Orthorhombic Mn5Ni6Si from first principles

This crystal was built from Mn5Co6Si (Immm) by replacing Co by Ni.

VASP relaxed the cell in r2SCAN, with PBE PAW potentials (Si, Mn_pv, Ni), a 500 eV cutoff, Gaussian smearing of 0.1 eV. A copy was also relaxed with PBEsol (VASP) and the machine-learned potential MACE-MPA-0.

Computing times, on virtual CPUs of a shared Intel Xeon server
Method | k-points | One run
r2SCAN (VASP) | 8×8×8 | not given
PBEsol (VASP) | 8×8×8 | not given
MACE-MPA-0 | n/a | under 1 s on 1 CPU
PBEsol+DMFT (w2dynamics) | 10×10×10 | 19 min on 16 CPUs
One run is the wall time to compute the 12-atom cell from scratch, at fixed geometry with those k-points, plus any analysis of its bands, orbitals and charges, which differs between methods. DMFT's k-points and times are for primitive cells, which can have fewer atoms, and one run covers its bands and all the iterations of its loop.

r2SCAN tends to overstate a metal's moments. The formation energy's elemental references include antiferromagnetic fcc Mn. The density of states is a broadened average over interpolated bands, and can be 20% or more from the value at the Fermi level itself. The spins were started parallel, and another order may lie lower.

The crystal is orthorhombic (Immm). Its primitive cell in POSCAR format:
Mn5Ni6Si
1.0
0 -3.9259 0
-6.2721 0 0
3.136 1.9629 -5.891
Si Mn Ni
1 5 6
Direct
0 0.5 0
0 0 0
0.6724 0.6724 0.3448
0.3276 0.3276 0.6552
0.3394 0.8394 0.6787
0.6606 0.1606 0.3213
0.5 0.7251 0
0.5 0.2749 0
0.8363 0.0969 0.6725
0.1637 0.9031 0.3275
0.8363 0.5756 0.6725
0.1637 0.4244 0.3275

Formation energy (eV/atom): r2SCAN gives −0.336, PBEsol gives −0.101, MACE-MPA-0 gives −0.166
Spin moment per atom (μB): r2SCAN gives 1.93, PBEsol gives 1.68
Volume per atom (Å³): r2SCAN gives 12.09, PBEsol gives 11.48, MACE-MPA-0 gives 12.27
Bulk modulus (GPa): MACE-MPA-0 gives 147
Density of states within 0.4 eV of E_F (states/eV per atom): r2SCAN gives 0.42, PBEsol gives 0.82

It has no band gap in r2SCAN, and the states at the Fermi level are mainly Ni d and Mn d. Dynamical mean-field theory (PBEsol+DMFT in w2dynamics; U = 6 eV and J = 0.76 eV on Mn d; U = 8.5 eV and J = 0.93 eV on Ni d) describes the paramagnet at 600 K. Such results depend on U and J. The paramagnet is a bad metal, in which d electrons of Mn scatter too strongly to form quasiparticles, so it has no mass enhancement. It has unscreened d moments of up to 3.7 μB.

At 0 K, MACE-MPA-0 finds no imaginary vibration in a supercell of 48 atoms.